Computed properties of Ga4SnBi2Se (I-42m)

Ga4SnBi2Se was modelled from Ga4SnSb2Se (I-42m) by replacing Sb by Bi.

We optimised the atoms and lattice with plane-wave r2SCAN in our DFT code, keeping the symmetry. For comparison we relaxed it with PBEsol (our DFT code), the machine-learned potential SevenNet-l3i5+D3(BJ) and vdW-DF-cx (VASP).

Computing times, on virtual CPUs of a shared AMD EPYC server
Method | k-points | One run
r2SCAN (our DFT code) | 5×5×5 | 64 s on 1 CPU
r2SCAN (VASP) | 5×5×5 | not given
PBEsol (our DFT code) | 5×5×5 | 37 s on 1 CPU
vdW-DF-cx (VASP) | 5×5×5 | not given
mBJ (VASP) | 5×5×5 | not given
mTASK (VASP) | 5×5×5 | not given
HSE06 (our DFT code) | 3×3×3 | 1.7 min on 1 CPU
SevenNet-l3i5+D3(BJ) | n/a | under 1 s on 1 CPU
One run is the wall time to compute the 8-atom cell from scratch, at fixed geometry with those k-points, plus any analysis of its bands, orbitals and charges, which differs between methods. Semilocal runs correct the energies, forces and stresses of HSE06 (our DFT code) for a coarse k-mesh, and a single run's time leaves them out.

The crystal is tetragonal (I-42m). Its primitive cell in JSON:
{"lattice_angstrom": [[-3.0875, 3.0875, 6.181], [3.0875, -3.0875, 6.181], [3.0875, 3.0875, -6.181]], "species": ["Ga", "Ga", "Ga", "Ga", "Se", "Sn", "Bi", "Bi"], "fractional": [[0.1346, 0.6283, 0.0], [0.3717, 0.3717, 0.5062], [0.6283, 0.1346, 0.0], [0.8654, 0.8654, 0.4938], [0.5, 0.5, 0.0], [0.0, 0.0, 0.0], [0.25, 0.75, 0.5], [0.75, 0.25, 0.5]]}

Property | r2SCAN | PBEsol | SevenNet-l3i5+D3(BJ) | vdW-DF-cx
Formation energy (eV/atom) | −0.129 | −0.056 | −0.004 | −0.040
Volume per atom (Å³) | 29.46 | 29.13 | 29.64 | 29.44
Bulk modulus (GPa) | n/a | 44 | 43 | n/a
Shear modulus (GPa) | n/a | 22 | 7 | n/a
Debye temperature from elasticity (K) | n/a | 200 | 111 | n/a
Highest TO phonon at Γ (cm⁻¹) | 217 | 209 | 203 | n/a

It has no band gap in r2SCAN. It has none in HSE06 either.

At 0 K, r2SCAN finds no imaginary vibration at the zone centre.